Relaxed structures: Co2PtPd

In Co2PtPd, the spins of the Co atoms were started parallel, alternating in sign from one plane of Co to the next, or absent. Indices refer to the conventional cell of the ordered crystal (Cmmm). On the tetragonal axes of the simpler crystal in which Pd and Pt aren't told apart, (001) is of the type {100}, (010) is of the type {001} and (100) is of the type {100}. The atoms, the lattice and the sizes of the moments relaxed in each state.

Co2PtPd (Cmmm), spins ferromagnetic, relaxed in PBE (VASP):
{"group": "Cmmm", "cell": {"a": 5.365, "b": 7.448, "c": 2.68}, "sites": [["Co", "4e", 0.25, 0.25, 0], ["Pd", "2c", 0, 0.5, 0.5], ["Pt", "2d", 0, 0, 0.5]]}

Co2PtPd (Cmmm), spins alternating (001) planes, relaxed in PBE (VASP):
{"group": "Cmmm", "cell": {"a": 5.417, "b": 7.326, "c": 2.696}, "sites": [["Co", "4e", 0.25, 0.25, 0], ["Pd", "2c", 0, 0.5, 0.5], ["Pt", "2d", 0, 0, 0.5]]}

Co2PtPd (Cmmm), spins alternating (010) planes, relaxed in PBE (VASP):
{"group": "Cmmm", "cell": {"a": 5.413, "b": 7.304, "c": 2.706}, "sites": [["Co", "4e", 0.25, 0.25, 0], ["Pd", "2c", 0, 0.5, 0.5], ["Pt", "2d", 0, 0, 0.5]]}

Co2PtPd (Cmmm), spins alternating (100) planes, relaxed in PBE (VASP):
{"group": "Cmmm", "cell": {"a": 5.386, "b": 7.335, "c": 2.706}, "sites": [["Co", "4e", 0.25, 0.25, 0], ["Pd", "2c", 0, 0.5, 0.5], ["Pt", "2d", 0, 0, 0.5]]}

Co2PtPd (Cmmm), no spin, relaxed in PBE (VASP):
{"group": "Cmmm", "cell": {"a": 5.351, "b": 7.236, "c": 2.678}, "sites": [["Co", "4e", 0.25, 0.25, 0], ["Pd", "2c", 0, 0.5, 0.5], ["Pt", "2d", 0, 0, 0.5]]}
